In2TeS4 (I4/m)

The starting structure is a calculated one from the Alexandria database (agm006063562).

Our DFT code relaxed the cell in r2SCAN, with our DFT code's soft PAW datasets, plane waves to 500 eV, Gaussian smearing of 0.02 eV. That geometry also served for the hybrid HSE06 (VASP). A copy was also relaxed with PBEsol (our DFT code) and the machine-learned potential PET-OMAD-S.

Computing times, on virtual CPUs of a shared AMD EPYC server
Method | k-points | One run
r2SCAN (our DFT code) | 5×5×5 | 31 s on 1 CPU
PBEsol (our DFT code) | 5×5×5 | 14 s on 1 CPU
mBJ (VASP) | 5×5×5 | not given
HSE06 (VASP) | 3×3×3 | not given
revM11 (VASP) | 3×3×3 | not given
PET-OMAD-S | n/a | under 1 s on 1 CPU
One run is the wall time to compute the 7-atom cell from scratch, at fixed geometry with those k-points, plus any analysis of its bands, orbitals and charges, which differs between methods.

Spin-orbit coupling is left out of the properties listed below, though the crystal holds Te. The formation energy's elemental references include the S8 molecule.

The crystal is tetragonal (I4/m). Its primitive cell in POSCAR format:
In2TeS4
1.0
-3.7099 3.7099 3.3985
3.7099 -3.7099 3.3985
3.7099 3.7099 -3.3985
S In Te
4 2 1
Direct
0.3221 0.1712 0.4933
0.6779 0.8288 0.5067
0.1712 0.6779 0.8492
0.8288 0.3221 0.1508
0.75 0.25 0.5
0.25 0.75 0.5
0 0 0

In has 4 S at 2.50 Å; Te has 4 S at 2.71 Å.

Property | r2SCAN | HSE06 | PBEsol | PET-OMAD-S
Band gap (eV) | 1.86 | 2.44 | 1.40 | n/a
Formation energy (eV/atom) | −0.522 | n/a | −0.395 | −0.386
Volume per atom (Å³) | 26.73 | n/a | 25.36 | 25.10
Mean static permittivity | 17.2 | n/a | 16.9 | n/a
Bulk modulus (GPa) | n/a | n/a | 20 | 21
Harmonic-mean electron mass (m_e) | 0.316 | n/a | 0.280 | n/a

In r2SCAN the gap is indirect; the valence edge is mainly Te p. revM11 typically makes a semiconductor's gap 4.3 eV too wide. The hybrid revM11 in the program VASP disagrees on the band gap, giving 7.31 eV. The cohesive energies that follow leave out zero-point motion and spin-orbit coupling. Auxiliary-field quantum Monte Carlo (AFQMC, in our DFT code with VASP) gives a cohesive energy of 3.28 ± 0.10 eV/atom at the r2SCAN geometry, while PBEsol gives 3.49, r2SCAN gives 3.20, Hartree-Fock gives 1.57 and the RPA on Hartree-Fock's orbitals gives 2.84.

At 0 K, r2SCAN finds no imaginary vibration at the zone centre.